Crystal record: TaVMnOs (I4/mmm)

This crystal was modelled from Ta2MnRu (P4/mmm) by replacing Ru by Os, then replacing 50% of the Ta by V in an ordered pattern.

The geometry is from r2SCAN (VASP, 500 eV cutoff) under symmetry constraints. Single-point runs followed with RPA@r2SCAN (VASP). Values from PBEsol (VASP) follow a separate relaxation.

Computing times, on virtual CPUs of a shared Intel Xeon server
Method | k-points | One run
r2SCAN (VASP) | 9×9×9 | not given
r2SCAN (GPAW) | 9×9×9 | 10 min on 8 CPUs
PBEsol (VASP) | 9×9×9 | not given
MS-PBEl (VASP) | 9×9×9 | not given
LAK (VASP) | 9×9×9 | not given
RPA@r2SCAN (VASP) | n/a | not given
One run is the wall time to compute the 8-atom cell from scratch, at fixed geometry with those k-points, plus any analysis of its bands, orbitals and charges, which differs between methods. The RPA's time for a cell covers about twenty starts of its program, on the primitive cell and several k-meshes, which count as one run.

The properties listed below are for a state with no moment on Mn. The formation energy's elemental references include antiferromagnetic fcc Mn. The RPA's numerical error is about 5 meV per atom in a crystal with a clear gap and 15 in one without, or at times three times that, so it doesn't resolve smaller differences. Its formation energies count from magnetic elements whose own energies can be 0.1 to 0.2 eV per atom off. The density of states is a broadened average over interpolated bands, and can be 20% or more from the value at the Fermi level itself.

Method | Formation energy (eV/atom) | Volume per atom (Å³) | Density of states within 0.4 eV of E_F (states/eV per atom)
r2SCAN | −0.222 | 13.92 | 0.86
PBEsol | −0.253 | 13.68 | 1.07
RPA@r2SCAN | −0.274 | n/a | n/a

It has no band gap in r2SCAN.

At 0 K, the machine-learned potential MACE-MPA-0 finds no imaginary vibration in a supercell of 64 atoms. Its r2SCAN energy of mixing from Ta2MnOs and V2MnOs in the P4/mmm structure is +39 meV/atom. In RPA@r2SCAN (VASP), at the r2SCAN geometry, this crystal's energy of mixing from Ta2MnOs and V2MnOs in the P4/mmm structure is 22.0 meV/atom. Between two structures, the frozen 4f shell of Ta can add up to 5 meV per atom for each 1% by which their volumes differ.

The crystal is tetragonal (I4/mmm). Its primitive cell in POSCAR format:
TaVMnOs
1.0
-3.0212 3.0212 0
-3.0212 -3.0212 0
3.0212 0 6.1002
Mn Os V Ta
2 2 2 2
Direct
0 0.5 0
0.5 0 0
0.25 0.75 0.5
0.75 0.25 0.5
0.1171 0.1171 0.2342
0.3829 0.3829 0.7658
0.6174 0.6174 0.2348
0.8826 0.8826 0.7652